Trigonal Mg3Zn3SeTe5 from first principles

This crystal was derived from Cd3Zn3SeTe5 (P3m1; itself made from CdTe by substitution) by replacing Cd by Mg.

Structure relaxed by r2SCAN in the program VASP. Also run on that structure: rVV10 (Quantum ESPRESSO). Relaxed separately: PBEsol (GPAW) and the machine-learned potential PET-MAD-S 1.6.

Computing times, on virtual CPUs of a shared Intel Xeon server
Method | k-points | One run
r2SCAN (VASP) | 8×8×2 | not given
r2SCAN (GPAW) | 8×8×2 | 54 min on 8 CPUs
PBEsol (GPAW) | 8×8×2 | 17 min on 4 CPUs
rVV10 (Quantum ESPRESSO) | 8×8×2 | not given
PET-MAD-S 1.6 | n/a | under 1 s on 1 CPU
One run is the wall time to compute the 12-atom cell from scratch, at fixed geometry with those k-points, plus any analysis of its bands, orbitals and charges, which differs between methods.

Spin-orbit coupling is left out of the properties listed below, though the crystal holds Te.

Trigonal, P3m1 (No. 156), with a = 4.374 Å, c = 21.755 Å
Zn 1b (1/3, 2/3, 0.8176), 1a (0, 0, 0.6737), 1b (1/3, 2/3, 0.5119)
Se 1b (1/3, 2/3, 0.7044)
Mg 1a (0, 0, 0.9871), 1a (0, 0, 0.3414), 1b (1/3, 2/3, 0.1642)
Te 1a (0, 0, 0.8585), 1a (0, 0, 0.5516), 1b (1/3, 2/3, 0.3901), 1a (0, 0, 0.2134), 1b (1/3, 2/3, 0.0362)

Mg has 4 Te at 2.74 to 2.80 Å.

Property | r2SCAN | PBEsol | PET-MAD-S 1.6 | rVV10
Band gap (eV) | 1.45 | 0.95 | n/a | 0.84
Formation energy (eV/atom) | −0.815 | −0.612 | −0.843 | n/a
Volume per atom (Å³) | 30.04 | 29.46 | 30.02 | n/a
Bulk modulus (GPa) | n/a | n/a | 41 | n/a
Harmonic-mean electron mass (m_e) | 0.244 | 0.193 | n/a | n/a
Harmonic-mean hole mass (m_e) | 0.38 | 0.34 | n/a | n/a

In r2SCAN the gap is direct; the valence edge is mainly Te p.

At 0 K, PET-MAD-S 1.6 finds no imaginary vibration in a supercell of 48 atoms.